Computed properties of Hf2Ta3As4 (Cm)

Hf2Ta3As4 was derived from V5Sb4 (I4/m) by replacing V by Hf, then replacing 60% of the Hf by Ta in an ordered pattern, then replacing Sb by As.

Method
Structure relaxed by r2SCAN in the program VASP. Relaxed separately: PBEsol (VASP) and the machine-learned potential PET-MAD-S 1.6.

Computing times, on virtual CPUs of a shared Intel Xeon server
Method | k-points | One run
r2SCAN (VASP) | 9×9×9 | not given
r2SCAN (GPAW) | 9×9×9 | 22 min on 8 CPUs
PBEsol (VASP) | 9×9×9 | not given
r2SCAN-L (VASP) | 9×9×9 | not given
PET-MAD-S 1.6 | n/a | under 1 s on 1 CPU
One run is the wall time to compute the 9-atom cell from scratch, at fixed geometry with those k-points, plus any analysis of its bands, orbitals and charges, which differs between methods.

The density of states is a broadened average over interpolated bands, and can be 20% or more from the value at the Fermi level itself.

Structure
data_Hf2Ta3As4
_symmetry_space_group_name_H-M 'Cm'
_symmetry_Int_Tables_number 8
_cell_length_a 13.941
_cell_length_b 3.53
_cell_length_c 9.724
_cell_angle_alpha 90
_cell_angle_beta 131.98
_cell_angle_gamma 90
loop_
_atom_site_label
_atom_site_fract_x
_atom_site_fract_y
_atom_site_fract_z
Hf1 0.0009 0 0.0029
Ta1 0.3122 0 0.9541
Ta2 0.6914 0 0.0474
Ta3 0.6197 0 0.3286
Hf2 0.3751 0 0.6623
As1 0.0618 0 0.7734
As2 0.9428 0 0.2359
As3 0.7373 0 0.6826
As4 0.2588 0 0.3128

Stability
At 0 K, PET-MAD-S 1.6 finds no imaginary vibration in a supercell of 18 atoms.

Properties
Formation energy (eV/atom): r2SCAN gives −0.631, PBEsol gives −0.578, PET-MAD-S 1.6 gives −0.660
Volume per atom (Å³): r2SCAN gives 19.76, PBEsol gives 19.14, PET-MAD-S 1.6 gives 19.73
Bulk modulus (GPa): PET-MAD-S 1.6 gives 107
Density of states at E_F (states/eV per atom): r2SCAN gives 0.41, PBEsol gives 0.54

It has no band gap in r2SCAN, and the states at the Fermi level are mainly Ta d and Hf d.